Relaxed structures: In2Ga2SSe3

In strained In2Ga2SSe3, one Ga atom in 8 (next to 1 In and 3 Se) was replaced by Si, Ge or Pb. All runs used one cell of 32 atoms, in which the atoms and the lattice normal to the strained plane relaxed.

In2Ga2SSe3 (P3m1), under +1% of biaxial strain in the (0001) plane (on the ordered crystal's own axes), relaxed in PBE+D3(BJ):
{"group": "P3m1", "cell": {"a": 3.889, "c": 16.065}, "sites": [["Ga", "1b", "1/3", "2/3", 0.4092], ["Ga", "1c", "2/3", "1/3", 0.9174], ["In", "1b", "1/3", "2/3", 0.5727], ["In", "1c", "2/3", "1/3", 0.0805], ["S", "1c", "2/3", "1/3", 0.3503], ["Se", "1a", 0, 0, 0.1653], ["Se", "1a", 0, 0, 0.8471], ["Se", "1c", "2/3", "1/3", 0.6575]]}

Si substituting for Ga (next to 1 In and 3 Se) in In2Ga2SSe3 (P3m1), under +1% of biaxial strain in the (0001) plane (on the ordered crystal's own axes), 1 in 8, relaxed in PBE+D3(BJ):
{"group": "P3m1", "cell": {"a": 7.778, "c": 16.014}, "sites": [["Ga", "1b", "1/3", "2/3", 0.5907], ["Ga", "3d", 0.3335, 0.1668, 0.591], ["Ga", "3d", 0.506, 0.012, 0.0825], ["In", "1a", 0, 0, 0.9235], ["In", "1b", "1/3", "2/3", 0.4266], ["In", "3d", 0.3337, 0.1668, 0.4267], ["In", "3d", 0.5035, 0.007, 0.919], ["S", "1a", 0, 0, 0.6499], ["S", "3d", 0.0003, 0.5001, 0.6498], ["Se", "1a", 0, 0, 0.3416], ["Se", "1c", "2/3", "1/3", 0.1598], ["Se", "1c", "2/3", "1/3", 0.8291], ["Se", "3d", 0.0003, 0.5001, 0.3408], ["Se", "3d", 0.1609, 0.3217, 0.1499], ["Se", "3d", 0.1653, 0.3307, 0.8374], ["Si", "1a", 0, 0, 0.0875]]}

Ge substituting for Ga (next to 1 In and 3 Se) in In2Ga2SSe3 (P3m1), under +1% of biaxial strain in the (0001) plane (on the ordered crystal's own axes), 1 in 8, spin-polarized, relaxed in PBE+D3(BJ):
{"group": "P3m1", "cell": {"a": 7.778, "c": 16.063}, "sites": [["Ga", "1b", "1/3", "2/3", 0.5907], ["Ga", "3d", 0.3333, 0.1667, 0.5911], ["Ga", "3d", 0.5008, 0.0016, 0.0817], ["Ge", "1a", 0, 0, 0.0886], ["In", "1a", 0, 0, 0.917], ["In", "1b", "1/3", "2/3", 0.4269], ["In", "3d", 0.3333, 0.1666, 0.4273], ["In", "3d", 0.5002, 0.0004, 0.9189], ["S", "1a", 0, 0, 0.6498], ["S", "3d", 0.5, 0.0001, 0.6497], ["Se", "1a", 0, 0, 0.3419], ["Se", "1c", "2/3", "1/3", 0.1533], ["Se", "1c", "2/3", "1/3", 0.8339], ["Se", "3d", 0.1675, 0.3351, 0.8336], ["Se", "3d", 0.172, 0.344, 0.155], ["Se", "3d", 0.5003, 0.0006, 0.342]]}

Pb substituting for Ga (next to 1 In and 3 Se) in In2Ga2SSe3 (P3m1), under +1% of biaxial strain in the (0001) plane (on the ordered crystal's own axes), 1 in 8, spin-polarized, relaxed in PBE+D3(BJ):
{"group": "P3m1", "cell": {"a": 7.778, "c": 16.203}, "sites": [["Ga", "1b", "1/3", "2/3", 0.5905], ["Ga", "3d", 0.0061, 0.503, 0.0854], ["Ga", "3d", 0.3332, 0.1666, 0.5907], ["In", "1a", 0, 0, 0.8896], ["In", "1b", "1/3", "2/3", 0.4279], ["In", "3d", 0.0031, 0.5015, 0.9227], ["In", "3d", 0.332, 0.166, 0.4285], ["Pb", "1a", 0, 0, 0.0762], ["S", "1a", 0, 0, 0.6499], ["S", "3d", 0.5005, 0.0009, 0.6488], ["Se", "1a", 0, 0, 0.343], ["Se", "1c", "2/3", "1/3", 0.151], ["Se", "1c", "2/3", "1/3", 0.8404], ["Se", "3d", 0.1777, 0.3555, 0.8285], ["Se", "3d", 0.1784, 0.3567, 0.1617], ["Se", "3d", 0.5006, 0.0012, 0.3443]]}
